Relaxed structures: Bi3Se4

In a sheet of Bi3Se4, one Se atom in 16 (6-fold site) was replaced by P, Cl or Te. All runs used one cell of 28 atoms, in which the atoms and the in-plane lattice relaxed.

A sheet of Bi3Se4, relaxed in PBE:
28
Lattice="8.6869 0 0 -4.3435 7.5231 0 0 0 22.8878" pbc="T T F"
Se 0 0 6.38
Se 4.343 0 6.38
Se -2.172 3.762 6.38
Se 2.172 3.762 6.38
Bi 0 2.508 7.775
Bi 4.343 2.508 7.775
Bi -2.172 6.269 7.775
Bi 2.172 6.269 7.775
Se 2.172 1.254 9.792
Se 6.515 1.254 9.792
Se 0 5.015 9.792
Se 4.343 5.015 9.792
Bi 0 0 11.444
Bi 4.343 0 11.444
Bi -2.172 3.762 11.444
Bi 2.172 3.762 11.444
Se 0 2.508 13.096
Se 4.343 2.508 13.096
Se -2.172 6.269 13.096
Se 2.172 6.269 13.096
Bi 2.172 1.254 15.113
Bi 6.515 1.254 15.113
Bi 0 5.015 15.113
Bi 4.343 5.015 15.113
Se 0 0 16.508
Se 4.343 0 16.508
Se -2.172 3.762 16.508
Se 2.172 3.762 16.508

P substituting for Se (6-fold site) in a sheet of Bi3Se4, 1 in 16, relaxed in PBE:
28
Lattice="8.5769 0 0 -4.2884 7.4278 0 0 0 22.8878" pbc="T T F"
Se 4.288 0 6.331
Se 2.149 3.717 6.267
Se 6.427 3.717 6.267
Se 4.288 7.422 6.267
Bi 0 2.476 7.667
Bi 4.288 2.507 7.756
Bi -2.171 6.174 7.756
Bi 2.171 6.174 7.756
Se 4.288 4.952 9.721
Se 2.138 1.242 9.757
Se 6.439 1.242 9.757
Se 0 4.944 9.757
Bi 4.288 0 11.386
Bi 0 0.102 11.553
Bi -2.056 3.663 11.553
Bi 2.055 3.663 11.553
P 0 2.476 13.099
Se 4.288 2.463 13.134
Se -2.133 6.197 13.134
Se 2.133 6.197 13.134
Bi 2.11 1.257 15.115
Bi 6.466 1.257 15.115
Bi 0 4.913 15.115
Bi 4.288 4.952 15.18
Se 4.288 0 16.518
Se 0 0.004 16.593
Se -2.141 3.712 16.593
Se 2.141 3.712 16.593

Cl substituting for Se (6-fold site) in a sheet of Bi3Se4, 1 in 16, relaxed in PBE:
28
Lattice="8.8209 -0.3371 0 -4.7024 7.456 0 0 0 22.8878" pbc="T T F"
Se 0.063 7.088 6.242
Se 2.334 3.423 6.312
Se -1.917 3.48 6.272
Se -4.446 7.283 6.31
Bi 4.625 2.156 7.692
Bi 2.148 5.881 7.703
Bi -2.203 5.954 7.697
Bi 0.17 2.277 7.785
Se 2.538 0.92 9.646
Se 4.445 4.571 9.606
Se 6.667 0.959 9.783
Se -0.142 4.771 9.778
Bi 6.295 3.494 11.329
Bi 0.275 0.4 11.386
Bi 1.877 3.178 11.402
Bi -0.149 7.203 11.531
Se 4.202 2.269 13.125
Se -2.513 6.248 13.125
Se 1.846 6.001 13.232
Cl -0.658 2.72 13.554
Bi 1.844 1.299 15.116
Bi 3.916 4.847 15.154
Bi -0.506 5.121 15.249
Bi 6.165 1.081 15.265
Se 8.523 -0.185 16.598
Se 1.77 3.725 16.603
Se 3.893 0.108 16.695
Se 6.129 3.565 16.651

Te substituting for Se (6-fold site) in a sheet of Bi3Se4, 1 in 16, relaxed in PBE:
28
Lattice="8.7128 0 0 -4.3564 7.5455 0 0 0 22.8878" pbc="T T F"
Se 4.356 0 6.331
Se 0 0.013 6.359
Se -2.167 3.766 6.359
Se 2.167 3.766 6.359
Bi 4.356 2.503 7.731
Bi -2.168 6.294 7.731
Bi 2.168 6.294 7.731
Bi 0 2.515 7.765
Se 4.356 5.03 9.68
Se 2.191 1.25 9.773
Se 6.522 1.25 9.773
Se 0 5.045 9.773
Bi 2.23 3.803 11.378
Bi 6.483 3.803 11.378
Bi 4.356 7.486 11.378
Bi 4.356 0 11.452
Se 4.356 2.512 13.094
Se -2.175 6.29 13.094
Se 2.175 6.29 13.094
Te 0 2.515 13.153
Bi 4.356 5.03 15.102
Bi 2.222 1.232 15.22
Bi 6.49 1.232 15.22
Bi 0 5.081 15.22
Se 2.206 3.789 16.536
Se 6.507 3.789 16.536
Se 4.356 7.514 16.536
Se 4.356 0 16.676
